LaCu4Al8 (I4/mmm)

This crystal was built from LuCu4Al8 (I4/mmm) by replacing Lu by La.

How was it computed?
We optimised the atoms and lattice with plane-wave r2SCAN in VASP, keeping the symmetry. For comparison we relaxed it with PBE (VASP) and the machine-learned potential PET-MAD-S 1.6.

Computing times, on virtual CPUs of a shared server
Method | k-points | One run
r2SCAN (VASP) | 7×7×7 | not given
r2SCAN (GPAW) | 7×7×7 | 2.9 min on 8 CPUs
PBE (VASP) | 7×7×7 | not given
rSCAN (GPAW) | 7×7×7 | 9.5 min on 2 CPUs
PET-MAD-S 1.6 | n/a | under 1 s on 1 CPU
One run is the wall time to compute the 13-atom cell from scratch, at fixed geometry with those k-points, plus any analysis of its bands, orbitals and charges, which differs between methods.

The density of states is a broadened average over interpolated bands, and can be 20% or more from the value at the Fermi level itself.

What does the calculation predict?
Formation energy (eV/atom): r2SCAN gives −0.336, PBE gives −0.314, PET-MAD-S 1.6 gives −0.334
Volume per atom (Å³): r2SCAN gives 15.46, PBE gives 15.90, PET-MAD-S 1.6 gives 15.46
Bulk modulus (GPa): PET-MAD-S 1.6 gives 86
Density of states within 0.4 eV of E_F (states/eV per atom): r2SCAN gives 0.26, PBE gives 0.30

It has no band gap in r2SCAN.

What is known of its stability?
At 0 K, PET-MAD-S 1.6 finds no imaginary vibration at the zone centre.

Where are the atoms?
The crystal is tetragonal (I4/mmm). Its primitive cell in extended XYZ format, in Å:
13
Lattice="-4.4284 4.4284 2.5627 4.4284 -4.4284 2.5627 4.4284 4.4284 -2.5627" pbc="T T T"
Al 3.101 0 0
Al 5.756 0 0
Al 0 5.756 0
Al 0 3.101 0
Al 2.451 4.428 0
Al 1.978 0 2.563
Al 0 1.978 2.563
Al 4.428 2.451 0
Cu 2.214 2.214 -1.281
Cu 2.214 2.214 1.281
Cu -2.214 2.214 1.281
Cu 2.214 -2.214 1.281
La 0 0 0